Computed properties of Ca2ZnWO6 (R3)

This crystal was modelled from Ca2ZnTeO6 (R3) by replacing Te by W.

Method
The geometry is from PBEsol (VASP, 520 eV cutoff) under symmetry constraints. Single-point runs followed with the hybrid HSE06 (VASP) and r2SCAN (GPAW). Values from the machine-learned potential PET-OMAD-S follow a separate relaxation.

Computing times, on virtual CPUs of a shared Intel Xeon server
Method | k-points | One run
PBEsol (VASP) | 6×6×6 | not given
r2SCAN (GPAW) | 6×6×6 | 14 min on 8 CPUs
TASK (GPAW) | 6×6×6 | 5.7 min on 4 CPUs
HSE06 (VASP) | 3×3×3 | not given
DD-PBE0 (VASP) | 3×3×3 | not given
RPA@r2SCAN (VASP) | n/a | not given
HSE06+BSE (VASP) | 6×6×6 | not given
PET-OMAD-S | n/a | under 1 s on 1 CPU
One run is the wall time to compute the 10-atom cell from scratch, at fixed geometry with those k-points, plus any analysis of its bands, orbitals and charges, which differs between methods. One run of DD-PBE0 (VASP) leaves out the run for its permittivity. The time of a method with +BSE in its name includes its semilocal bands and screening, but not the run whose gap it borrows. The RPA's time for a cell covers about twenty starts of its program, on the primitive cell and several k-meshes, which count as one run.

Spin-orbit coupling is left out of the properties listed below, though the crystal holds W.

Structure
The crystal is trigonal (R3). Its primitive cell in fractional coordinates:
a, b, c = 5.53, 5.53, 5.53 Å; α, β, γ = 59.64°, 59.64°, 59.64°
O 0.951 0.1186 0.5223
O 0.1186 0.5223 0.951
O 0.5223 0.951 0.1186
O 0.4235 0.0522 0.602
O 0.0522 0.602 0.4235
O 0.602 0.4235 0.0522
Ca 0.9986 0.9986 0.9986
Ca 0.4995 0.4995 0.4995
Zn 0.7632 0.7632 0.7632
W 0.2701 0.2701 0.2701

Ca has 6 O at 2.29 to 2.49 Å; Zn has 6 O at 2.02 to 2.18 Å; W has 6 O at 1.89 to 1.96 Å.

Stability
At 0 K, PET-OMAD-S finds no imaginary vibration in a supercell of 80 atoms. The RPA's numerical error is about 5 meV per atom in a crystal with a clear gap and 15 in one without, or at times three times that, so it doesn't resolve smaller differences. In RPA@r2SCAN (VASP), at the PBEsol geometry and so with some strain energy, this crystal's formation energy from the elements is −2.651 eV/atom.

Properties
Property | Method and value
Band gap (eV) | PBEsol gives 3.22, HSE06 gives 4.75, r2SCAN gives 3.62
Formation energy (eV/atom) | PBEsol gives −2.539
Volume per atom (Å³) | PBEsol gives 11.86, PET-OMAD-S gives 11.82
Bulk modulus (GPa) | PET-OMAD-S gives 129
Harmonic-mean hole mass (m_e) | PBEsol gives 1.17, r2SCAN gives 1.20

In PBEsol the gap is direct; the valence edge is mainly O p and Zn d; the conduction edge is mainly W d. Excitons were added by the Bethe-Salpeter equation (HSE06+BSE, in VASP), on r2SCAN bands moved rigidly to the gap of HSE06. In tests, such excitons' binding energies lay 10 to 90% above those of published calculations. The ions are held still. In a polar crystal their screening weakens the real binding, at times severalfold if it is well under 1 eV. The equation's k-mesh and limited bands can put its refractive index 5% off, or 10% near the absorption edge. HSE06's gap is often 1 to 3 eV too narrow in a wide-gap crystal, and about 1 eV in a thin film, which puts the excitons too low by as much, and an index up to 15% too high. In HSE06+BSE, the lowest direct exciton's binding energy is 1.14 eV, the lowest bright exciton's energy is 3.92 eV and the mean refractive index at 589 nm is 2.18. The binding energy counts from the smallest direct gap, and that exciton is dark or weak.